Trigonal V3IrGeSi3 from first principles

V3IrGeSi3 was derived from Co3NiGeSi3 (R3; itself made from CoSi by substitution) by replacing Ni by Ir, then replacing Co by V.

The DFT code relaxed the cell in r2SCAN, with the DFT code's soft PAW datasets, plane waves to 500 eV, Gaussian smearing of 0.1 eV. A copy was also relaxed with the hybrid HSE06, PBEsol and the machine-learned potential PET-OMat-S.

Computing times, on virtual CPUs of a shared AMD EPYC server
Method | k-points | One run
r2SCAN | 9×9×9 | 2 min on 1 CPU
PBEsol | 9×9×9 | 70 s on 1 CPU
r2SCAN+rVV10 | 9×9×9 | 68 s on 1 CPU
HISS | 9×9×9 | 80 s on 8 CPUs
HSE06 | 9×9×9 | 91 s on 8 CPUs
PET-OMat-S | n/a | under 1 s on 1 CPU
PBEsol+DMFT (w2dynamics) | 8×8×8 | not given
One run is the wall time to compute the 8-atom cell from scratch, at fixed geometry with those k-points, plus any analysis of its bands, orbitals and charges, which differs between methods. DMFT's k-points and times are for primitive cells, which can have fewer atoms, and one run covers its bands and all the iterations of its loop.

HSE06 tends to make a metal's bands too wide and its moments too large, so a GGA is often nearer to measurement. The density of states is a broadened average over interpolated bands, and can be 20% or more from the value at the Fermi level itself.

data_V3IrGeSi3
_symmetry_space_group_name_H-M 'R3'
_symmetry_Int_Tables_number 146
_cell_length_a 6.643
_cell_length_b 6.643
_cell_length_c 8.396
_cell_angle_alpha 90
_cell_angle_beta 90
_cell_angle_gamma 120
loop_
_atom_site_label
_atom_site_fract_x
_atom_site_fract_y
_atom_site_fract_z
Si1 0.0416 0.26 0.1145
V1 0.6487 0.092 0.216
Ir1 0 0 0.3585
Ge1 0 0 0.6501

Property | r2SCAN | HSE06 | PBEsol | PET-OMat-S
Formation energy (eV/atom) | −0.443 | −0.542 | −0.517 | −0.444
Volume per atom (Å³) | 13.37 | 13.25 | 13.20 | 13.67
Bulk modulus (GPa) | n/a | n/a | n/a | 178
Density of states at E_F (states/eV per atom) | 0.61 | 0.22 | 0.77 | n/a
Highest phonon at Γ (cm⁻¹) | 437 | 442 | 441 | 420

It has no band gap in r2SCAN, and the states at the Fermi level are mainly V d. It has none in HISS or HSE06 either. Dynamical mean-field theory (PBEsol+DMFT in w2dynamics; U = 4.9 eV and J = 0.64 eV on V d) describes the paramagnet at 600 K. Such results depend on U and J. The paramagnet is a Fermi liquid. It has a mass enhancement of 1.3 and no large unscreened d moment.

At 0 K, r2SCAN finds no imaginary vibration at the zone centre.